CuAgIn2Sb2S8 (Imm2)

This crystal was built from AgInSbS4 (Imma) by replacing 50% of the Ag by Cu in an ordered pattern.

How was it computed?
We optimised the atoms and lattice with plane-wave r2SCAN in our DFT code, keeping the symmetry. For comparison we relaxed it with the hybrid HSE06 (our DFT code) and PBEsol (our DFT code).

Computing times, on virtual CPUs of a shared AMD EPYC server
Method | k-points | One run
r2SCAN (our DFT code) | 6×6×6 | 3 min on 1 CPU
r2SCAN (VASP) | 6×6×6 | not given
PBEsol (our DFT code) | 6×6×6 | 2 min on 1 CPU
r2SCAN+D3(BJ) (our DFT code) | 6×6×6 | 2.6 min on 2 CPUs
HSE06 (our DFT code) | 6×6×6 | 84 s on 12 CPUs
One run is the wall time to compute the 14-atom cell from scratch, at fixed geometry with those k-points, plus any analysis of its bands, orbitals and charges, which differs between methods.

The formation energy's elemental references include the S8 molecule. HSE06 tends to make a metal's bands too wide and its moments too large, so a GGA is often nearer to measurement. The density of states is a broadened average over interpolated bands, and can be 20% or more from the value at the Fermi level itself.

Where are the atoms?
data_CuAgIn2Sb2S8
_symmetry_space_group_name_H-M 'Imm2'
_symmetry_Int_Tables_number 44
_cell_length_a 7.499
_cell_length_b 7.609
_cell_length_c 10.919
_cell_angle_alpha 90
_cell_angle_beta 90
_cell_angle_gamma 90
loop_
_atom_site_label
_atom_site_fract_x
_atom_site_fract_y
_atom_site_fract_z
S1 0 0.261 0.7578
S2 0 0.2598 0.248
S3 0.266 0 0.488
S4 0.2449 0 0.0035
Cu1 0 0.5 0.3775
Ag1 0 0 0.6211
In1 0 0.2477 0.0021
Sb1 0.2492 0 0.2513

What does the calculation predict?
Formation energy (eV/atom): r2SCAN gives −0.438, HSE06 gives −0.354, PBEsol gives −0.355
Volume per atom (Å³): r2SCAN gives 22.25, HSE06 gives 22.24, PBEsol gives 21.70
Density of states within 0.4 eV of E_F (states/eV per atom): r2SCAN gives 0.29, HSE06 gives 0.25, PBEsol gives 0.30

It has no band gap in r2SCAN, and the states at the Fermi level are mainly S p and Sb s. It has none in HSE06 either.

What is known of its stability?
At 0 K, the machine-learned potential PET-OMat-S finds no imaginary vibration at the zone centre. Its r2SCAN energy of mixing from AgInSbS4 and CuInSbS4 in the Imma structure is +5 meV/atom.